Dy4Ni13C4 (Cmmm)

The starting structure is Materials Project mp-1190673.

VASP relaxed the atoms and the lattice in PBE, with PBE PAW potentials (C, Ni_pv, Dy_3), a 520 eV cutoff, Gaussian smearing of 0.1 eV and 3×3×7 k-points along the computed cell's own vectors. The spins are collinear and spin–orbit coupling is left out, so no moment has an orbital part. An atom's moment is the part within a sphere round it, so the atoms' moments needn't add up to the cell's.

Computing times, on virtual CPUs of a shared server
Method | k-points | Work | Runs | Total CPU time
PBE (VASP) | 3×3×7 | 1 cell of 21 atoms, relaxed | 4 | 3.9 h
A total includes any relaxation, mostly from another method's geometry, and further runs for band edges, spin states, other properties or references, whose cells and meshes can differ.

The 4f electrons of Dy are frozen in the core, as in Dy³⁺, so no computed moment includes theirs. By Hund's rules the free ion has 10 μB, from spin and orbit together, and a crystal's field can lower that. The PBE formation energy is against the pure elements, each relaxed by the same method, and has no fitted corrections. In a test on known compounds, such values lay typically 0.05 eV per atom from measured enthalpies, and over 0.18 in one case of ten. It doesn't show whether the crystal is stable against other compounds.

The crystal is orthorhombic (Cmmm). Its 21-atom cell in extended XYZ format, in Å:
21
Lattice="5.8567 -5.9856 0 5.8567 5.9856 0 0 0 3.8536" pbc="T T T"
C 5.857 0.681 0
C 5.857 -0.681 0
C 2.928 -2.993 0
C 2.928 2.993 0
Ni 2.928 -2.993 1.927
Ni 2.928 2.993 1.927
Ni 0 0 0
Ni 7.117 2.114 0
Ni 4.596 -2.114 0
Ni 4.596 2.114 0
Ni 7.117 -2.114 0
Ni 9.577 1.297 0
Ni 2.136 -1.297 0
Ni 2.136 1.297 0
Ni 9.577 -1.297 0
Ni 10.28 0 1.927
Ni 1.433 0 1.927
Dy 5.857 -3.731 1.927
Dy 5.857 3.731 1.927
Dy 7.64 0 1.927
Dy 4.073 0 1.927

Spin moments in μB, without the 4f electrons of Dy, in the same order of atoms:
PBE: 0.00 0.00 0.00 0.00 0.00 0.00 0.00 0.00 0.00 0.00 0.00 0.00 0.00 0.00 0.00 0.00 0.00 0.00 0.00 0.00 0.00

Property | Method and value
Net spin moment of the 21-atom cell, without the 4f electrons of Dy | PBE gives 0.00 μB
Formation energy | PBE gives −0.351 eV/atom
Volume | PBE gives 12.87 Å³ per atom

In PBE the state given has no atom with a moment of 0.1 μB or more, and no gap or one of under 0.1 eV. Its spins started with sizes of 1.5 μB on Ni. The crystal was first relaxed from a start with parallel spins, and two other patterns of signs were then tried at that geometry. Both ended with much the same moments as the first. An order that wasn't tried may lie lower. The relaxation kept the symmetry of the atoms and their starting spins. Any distortions of under 0.02 Å were then averaged out.